Tetragonal Ti5MoRu4 from first principles

The starting structure is a calculated one from the Alexandria database (agm003638388).

We optimised the atoms and lattice with plane-wave r2SCAN in our DFT code, keeping the symmetry. We then ran the hybrid HSE06 (our DFT code) on the result. For comparison we relaxed it with PBEsol (our DFT code).

Computing times, on virtual CPUs of a shared AMD EPYC server
Method | k-points | One run
r2SCAN (our DFT code) | 11×11×2 | 58 s on 1 CPU
r2SCAN (VASP) | 11×11×2 | not given
PBEsol (our DFT code) | 11×11×2 | 36 s on 1 CPU
r2SCAN (our DFT code, second run) | 11×11×2 | 83 s on 1 CPU
HSE06 (our DFT code) | 10×10×2 | 38 s on 6 CPUs
One run is the wall time to compute the 10-atom cell from scratch, at fixed geometry with those k-points, plus any analysis of its bands, orbitals and charges, which differs between methods.

HSE06 tends to make a metal's bands too wide and its moments too large, so a GGA is often nearer to measurement. The density of states is a broadened average over interpolated bands, and can be 20% or more from the value at the Fermi level itself.

Property | Method and value
Formation energy (eV/atom) | r2SCAN gives −0.689, PBEsol gives −0.621
Volume per atom (Å³) | r2SCAN gives 14.68, PBEsol gives 14.37
Bulk modulus (GPa) | PBEsol gives 222
Density of states at E_F (states/eV per atom) | r2SCAN gives 0.48, HSE06 gives 0.36, PBEsol gives 0.53
Shear modulus (GPa) | PBEsol gives 98
Debye temperature from elasticity (K) | PBEsol gives 463

It has no band gap in r2SCAN, and the states at the Fermi level are mainly Ti d and Mo d. It has none in HSE06 either.

At 0 K, PBEsol finds no imaginary vibration at the zone centre.

The crystal is tetragonal (P4/mmm). Its primitive cell in JSON:
{"lattice_angstrom": [[3.0742, 0.0, 0.0], [0.0, 3.0742, 0.0], [0.0, 0.0, 15.5373]], "species": ["Ti", "Ti", "Ti", "Ti", "Ti", "Mo", "Ru", "Ru", "Ru", "Ru"], "fractional": [[0.0, 0.0, 0.0], [0.0, 0.0, 0.1985], [0.0, 0.0, 0.8015], [0.0, 0.0, 0.3962], [0.0, 0.0, 0.6038], [0.5, 0.5, 0.5], [0.5, 0.5, 0.0983], [0.5, 0.5, 0.9017], [0.5, 0.5, 0.2951], [0.5, 0.5, 0.7049]]}